Computed properties of LuZnSn (Ima2)

LuZnSn was built from LaZnSn (Ima2; itself made from LaIn2 by substitution) by replacing La by Lu.

VASP relaxed the cell in PBEsol, with PBE PAW potentials (Zn, Sn_d, Lu_3), a 500 eV cutoff, Gaussian smearing of 0.1 eV. A copy was also relaxed with the machine-learned potential SevenNet-0.

Computing times, on virtual CPUs of a shared server
Method | k-points | One run
PBEsol (VASP) | 9×9×9 | not given
r2SCAN (GPAW) | 9×9×9 | 33 min on 8 CPUs
SevenNet-0 | n/a | under 1 s on 1 CPU
One run is the wall time to compute the 6-atom cell from scratch, at fixed geometry with those k-points, plus any analysis of its bands, orbitals and charges, which differs between methods.

The cell's proportions changed by 22% as it relaxed. The density of states is a broadened average over interpolated bands, and can be 20% or more from the value at the Fermi level itself.

data_LuZnSn
_symmetry_space_group_name_H-M 'Ima2'
_symmetry_Int_Tables_number 46
_cell_length_a 4.4
_cell_length_b 8.436
_cell_length_c 6.882
_cell_angle_alpha 90
_cell_angle_beta 90
_cell_angle_gamma 90
loop_
_atom_site_label
_atom_site_fract_x
_atom_site_fract_y
_atom_site_fract_z
Zn1 0.25 0.0671 0.2972
Sn1 0.25 0.3814 0.2028
Lu1 0.75 0.1857 0

Property | PBEsol | SevenNet-0
Formation energy (eV/atom) | −0.433 | −0.444
Volume per atom (Å³) | 21.29 | 22.21
Bulk modulus (GPa) | n/a | 64
Density of states at E_F (states/eV per atom) | 0.54 | n/a

It has no band gap in PBEsol. Local-orbital AM05 in the program SIESTA has no result, as its relaxation didn't settle in 14 steps.

At 0 K, SevenNet-0 finds no imaginary vibration in a supercell of 48 atoms.